Relaxed structures: VNbSe4

In VNbSe4, every V atom was replaced by Ti, Cr, Mn or Co. Each began in the structure of VNbSe4, and the atoms and the lattice relaxed within its symmetry.

VNbSe4 (P-6m2), spin-polarized, relaxed in rev-vdW-DF2 (VASP):
{"group": "P-6m2", "cell": {"a": 3.4, "c": 12.302}, "sites": [["Nb", "1b", 0, 0, 0.5], ["Se", "2h", "1/3", "2/3", 0.1271], ["Se", "2i", "2/3", "1/3", 0.362], ["V", "1a", 0, 0, 0]]}

CrNbSe4 (P-6m2), relaxed in rev-vdW-DF2 (VASP) (doubtful):
{"group": "P-6m2", "cell": {"a": 3.348, "c": 12.3}, "sites": [["Cr", "1a", 0, 0, 0], ["Nb", "1b", 0, 0, 0.5], ["Se", "2h", "1/3", "2/3", 0.1238], ["Se", "2i", "2/3", "1/3", 0.3604]]}

MnNbSe4 (P-6m2), spin-polarized, relaxed in rev-vdW-DF2 (VASP):
{"group": "P-6m2", "cell": {"a": 3.424, "c": 12.014}, "sites": [["Mn", "1a", 0, 0, 0], ["Nb", "1b", 0, 0, 0.5], ["Se", "2h", "1/3", "2/3", 0.1231], ["Se", "2i", "2/3", "1/3", 0.3595]]}

CoNbSe4 (P-6m2), relaxed in rev-vdW-DF2 (VASP):
{"group": "P-6m2", "cell": {"a": 3.434, "c": 11.528}, "sites": [["Co", "1a", 0, 0, 0], ["Nb", "1b", 0, 0, 0.5], ["Se", "2h", "1/3", "2/3", 0.116], ["Se", "2i", "2/3", "1/3", 0.3538]]}
